Tetragonal KTl2InI4 from first principles

This crystal was derived from Tl3InI4 (I4/mmm) by replacing 33.3% of the Tl by K in an ordered pattern.

Method
Our DFT code relaxed the cell in r2SCAN, with our DFT code's soft PAW datasets, plane waves to 500 eV, Gaussian smearing of 0.02 eV. That geometry also served for the hybrid HSE06 (VASP). A copy was also relaxed with PBEsol (our DFT code).

Computing times, on virtual CPUs of a shared AMD EPYC server
Method | k-points | One run
r2SCAN (our DFT code) | 5×5×5 | 74 s on 1 CPU
PBEsol (our DFT code) | 5×5×5 | 38 s on 1 CPU
revTPSS (VASP) | 5×5×5 | not given
TASK (VASP) | 5×5×5 | not given
HSE06 (VASP) | 3×3×3 | not given
HISS (our DFT code) | 3×3×3 | 48 s on 2 CPUs
One run is the wall time to compute the 8-atom cell from scratch, at fixed geometry with those k-points, plus any analysis of its bands, orbitals and charges, which differs between methods.

Spin-orbit coupling is left out of the properties listed below, though the crystal holds I and Tl. The formation energy's elemental references include the I2 molecule.

Properties
Property | r2SCAN | HSE06 | PBEsol
Band gap (eV) | 2.13 | 2.43 | 1.53
Formation energy (eV/atom) | −1.049 | n/a | −0.914
Volume per atom (Å³) | 43.71 | n/a | 40.96
Bulk modulus (GPa) | n/a | n/a | 17
Harmonic-mean electron mass (m_e) | 0.335 | n/a | 0.294
Harmonic-mean hole mass (m_e) | 0.44 | n/a | 0.38

In r2SCAN the gap is nearly direct; the valence edge is mainly I p and In s; the conduction edge is mainly Tl p. TASK in the program VASP disagrees on the band gap, giving 3.38 eV.

Stability
At 0 K, r2SCAN finds a vibration that is very soft or unstable.

Structure
data_KTl2InI4
_symmetry_space_group_name_H-M 'I4/mmm'
_symmetry_Int_Tables_number 139
_cell_length_a 7.04
_cell_length_b 7.04
_cell_length_c 14.114
_cell_angle_alpha 90
_cell_angle_beta 90
_cell_angle_gamma 90
loop_
_atom_site_label
_atom_site_fract_x
_atom_site_fract_y
_atom_site_fract_z
In1 0 0 0.5
I1 0 0.5 0
I2 0 0 0.2507
K1 0 0 0
Tl1 0 0.5 0.25

K has 6 I at 3.52 to 3.54 Å; Tl has 6 I at 3.52 to 3.53 Å; In has 6 I at 3.52 Å.